Monoclinic Ca3La6BC2Ga3 from first principles

Ca3La6BC2Ga3 was built from CaLa2CSn (P4/mmm) by replacing 33.3% of the C by B in an ordered pattern, then replacing Sn by Ga.

The geometry is from r2SCAN (VASP, 520 eV cutoff) under symmetry constraints. Values from PBEsol (VASP) and the machine-learned potential MACE-MPA-0 follow a separate relaxation.

Computing times, on virtual CPUs of a shared AMD EPYC server
Method | k-points | One run
r2SCAN (VASP) | 5×5×3 | not given
r2SCAN (GPAW) | 5×5×3 | 93 min on 8 CPUs
PBEsol (VASP) | 5×5×3 | not given
MS1 (VASP) | 5×5×3 | not given
MACE-MPA-0 | n/a | 1.1 s on 1 CPU
One run is the wall time to compute the 15-atom cell from scratch, at fixed geometry with those k-points, plus any analysis of its bands, orbitals and charges, which differs between methods.

A machine-learned potential finds that this structure, once disturbed, distorts and gains at least 18 meV per atom. The formation energy's elemental references include diamond-cubic C. The density of states is a broadened average over interpolated bands, and can be 20% or more from the value at the Fermi level itself.

The crystal is monoclinic (C2/m). Its primitive cell in extended XYZ format, in Å:
15
Lattice="5.1048 -0.0482 5.0715 -0.0482 5.1048 5.0715 -5.195 -5.195 5.2116" pbc="T T T"
B -0.023 -0.023 2.559
C 0.04 0.04 7.724
C -0.224 -0.224 12.749
Ca 4.673 4.673 10.029
Ca 0.337 0.337 5.233
Ca -0.092 -0.092 10.236
Ga -2.621 -2.621 5.165
Ga -2.54 -2.54 9.998
Ga 2.355 2.355 10.474
La -0.053 -2.675 12.454
La -0.132 2.49 8.019
La -0.068 -2.645 7.701
La -2.675 -0.053 12.454
La 2.49 -0.132 8.019
La -2.645 -0.068 7.701

Formation energy (eV/atom): r2SCAN gives −0.228, PBEsol gives −0.108, MACE-MPA-0 gives −0.182
Volume per atom (Å³): r2SCAN gives 27.15, PBEsol gives 26.01, MACE-MPA-0 gives 26.64
Density of states within 0.4 eV of E_F (states/eV per atom): r2SCAN gives 0.89, PBEsol gives 0.93

It has no band gap in r2SCAN.

At 0 K, MACE-MPA-0 finds it unstable, with imaginary vibration at the zone centre (down to 31i cm⁻¹).